Hexagonal MnNi4In from first principles

The starting structure is that of MnCu4In (Cmc21), with Cu replaced by Ni.

Method
VASP relaxed the atoms and the lattice in PBE, with PBE PAW potentials (Mn_pv, Ni_pv, In_d), a 520 eV cutoff, Gaussian smearing of 0.1 eV and 6×6×4 k-points along the computed cell's own vectors. The spins are collinear and spin–orbit coupling is left out, so no moment has an orbital part. An atom's moment is the part within a sphere round it, so the atoms' moments needn't add up to the cell's. In a test, such moments on V to Ni lay typically 0.2 to 0.4 μB from measured ordered moments. In a test, a search of spin orders like the one below ended with antiparallel spins for three in four known antiferromagnets, and with parallel ones for seven in eight ferromagnets.

Computing times, on virtual CPUs of a shared Intel Xeon server
Method | k-points | Work | Runs | Total CPU time
PBE (VASP) | 6×6×4 | 1 cell of 12 atoms, relaxed | 5 | 4.5 h
A total includes any relaxation, mostly from another method's geometry, and further runs for band edges, spin states, other properties or references, whose cells and meshes can differ.

The PBE formation energy is against the pure elements, each relaxed by the same method, and has no fitted corrections. In a test on known compounds, such values lay typically 0.05 eV per atom from measured enthalpies, and over 0.18 in one case of ten. It doesn't show whether the crystal is stable against other compounds.

Results
Property | Method and value
Net spin moment of the 12-atom cell | PBE gives 10.53 μB
Formation energy | PBE gives −0.059 eV/atom
Volume | PBE gives 12.92 Å³ per atom

In PBE the state given has parallel spins, and no gap or one of under 0.1 eV. Its spins started with sizes of 4 μB on Mn and 1.5 μB on Ni. The crystal was first relaxed from a start with parallel spins, and two other patterns of signs were then tried at that geometry. The first state is the one given. The nearest other had antiparallel spins that cancel, and lay 18 meV per atom of Mn or Ni above it. An order that wasn't tried may lie lower. The relaxation kept the symmetry of the atoms and their starting spins. Any distortions of under 0.02 Å were then averaged out. The crystal started in the space group Cmc21 and ended in P63mc.

Structure
The crystal is hexagonal (P63mc). Its 12-atom cell in JSON:
{"lattice_angstrom": [[2.4001, -4.1572, 0.0], [2.4001, 4.1572, 0.0], [0.0, 0.0, 7.7721]], "species": ["Mn", "Mn", "Ni", "Ni", "Ni", "Ni", "Ni", "Ni", "Ni", "Ni", "In", "In"], "fractional": [[0.3333, 0.6667, 0.5674], [0.6667, 0.3333, 0.0674], [0.8312, 0.1688, 0.7497], [0.8312, 0.6625, 0.7497], [0.3375, 0.1688, 0.7497], [0.1688, 0.8312, 0.2497], [0.1688, 0.3375, 0.2497], [0.6625, 0.8312, 0.2497], [0.0, 0.0, 0.4999], [0.0, 0.0, 0.9999], [0.3333, 0.6667, 0.9375], [0.6667, 0.3333, 0.4375]]}

Spin moments in μB, in the same order of atoms:
PBE: 3.68 3.68 0.41 0.41 0.41 0.41 0.41 0.41 0.42 0.42 −0.05 −0.05